Relaxed structures: NbW3S2Se6

In NbW3S2Se6, one W atom in 6 (next to 6 Se) was replaced by Al or Ga. All runs used one cell of 24 atoms, in which the atoms and the lattice relaxed.

Al substituting for W (next to 6 Se) in NbW3S2Se6 (Imm2), 1 in 6, relaxed in r2SCAN+D3(BJ):
24
Lattice="-6.6842 0.0001 0.0001 -3.3422 -0.0045 5.8002 1.6707 12.6902 2.8904" pbc="T T T"
S -5.015 1.526 1.014
S -1.669 1.524 1.014
W -6.684 -0.001 1.9
W -3.343 0.002 1.898
Se -3.342 4.695 1.904
Se 0 4.716 1.919
Se -3.342 7.982 1.93
Se 0 7.981 1.927
Se -6.685 1.659 3.835
Se -3.342 1.654 3.836
W -6.684 6.345 3.871
Al -3.342 6.317 3.85
S -3.343 11.17 3.901
S 0 11.167 3.9
Se -5.021 4.699 4.828
Se -1.664 4.699 4.828
Se -5.012 7.983 4.822
Se -1.672 7.983 4.822
Nb -8.354 -0.001 4.882
Nb -5.015 0 4.881
W -8.342 6.348 6.748
W -5.027 6.347 6.748
Se -5.013 11.029 6.725
Se -1.672 11.03 6.724

Al substituting for W (next to 6 Se) in NbW3S2Se6 (Imm2), 1 in 6, relaxed in rVV10:
24
Lattice="-6.787 0.0003 0 -3.3935 -0.0081 5.8898 1.6961 12.8032 2.9271" pbc="T T T"
S -5.092 1.548 1.027
S -1.694 1.546 1.027
W -6.786 -0.002 1.927
W -3.394 0.001 1.925
Se -3.394 4.718 1.924
Se -0.001 4.733 1.945
Se -3.394 8.069 1.961
Se 0 8.08 1.956
Se -6.787 1.687 3.895
Se -3.393 1.684 3.897
W -6.788 6.402 3.919
Al -3.394 6.362 3.905
S -3.394 11.26 3.949
S -0.001 11.258 3.947
Se -5.101 4.722 4.901
Se -1.687 4.721 4.901
Se -5.09 8.07 4.896
Se -1.698 8.069 4.896
Nb -8.482 -0.003 4.956
Nb -5.091 -0.002 4.955
Se -5.09 11.109 6.82
Se -1.698 11.111 6.819
W -8.478 6.402 6.854
W -5.097 6.403 6.854

Ga substituting for W (next to 6 Se) in NbW3S2Se6 (Imm2), 1 in 6, relaxed in r2SCAN+D3(BJ):
24
Lattice="-6.7046 0.0553 -0.0158 -3.3385 0.0509 5.8257 1.5796 12.6784 2.9708" pbc="T T T"
S -1.641 1.539 0.999
S -5.003 1.565 0.995
Se -3.399 4.601 1.745
W -3.334 0.044 1.895
W -6.685 0.064 1.891
Se -0.081 4.803 1.978
Se -0.087 8.032 1.989
Se -3.538 7.956 2.111
Ga -3.065 6.008 3.702
Se -6.661 1.73 3.824
Se -3.311 1.704 3.833
W -6.802 6.5 3.949
S -3.442 11.214 3.975
S -0.091 11.183 3.98
Se -4.981 4.962 4.817
Nb -8.353 0.097 4.882
Nb -4.998 0.069 4.888
Se -1.923 7.955 4.918
Se -8.248 4.658 4.963
Se -5.32 8.194 5.009
W -8.41 6.454 6.799
W -5.141 6.502 6.826
Se -5.112 11.102 6.815
Se -1.757 11.071 6.815

Ga substituting for W (next to 6 Se) in NbW3S2Se6 (Imm2), 1 in 6, relaxed in rVV10:
24
Lattice="-6.8097 0.0534 -0.0273 -3.3811 0.0492 5.9176 1.6138 12.7833 3.0212" pbc="T T T"
S -5.077 1.587 1.002
S -1.661 1.564 1.012
Se -3.455 4.614 1.747
W -3.381 0.044 1.916
W -6.785 0.062 1.906
Se -0.091 4.823 2.016
Se -0.1 8.117 2.031
Se -3.595 8.044 2.138
Ga -3.099 6.041 3.755
Se -3.354 1.734 3.892
Se -6.757 1.757 3.876
W -6.897 6.546 4.007
S -3.48 11.296 4.031
S -0.078 11.266 4.041
Se -5.053 4.971 4.887
Nb -8.475 0.097 4.953
Nb -5.067 0.071 4.965
Se -1.935 8.045 5.006
Se -8.358 4.668 5.051
Se -5.378 8.274 5.076
W -8.54 6.51 6.905
W -5.213 6.555 6.922
Se -1.766 11.148 6.924
Se -5.173 11.179 6.919
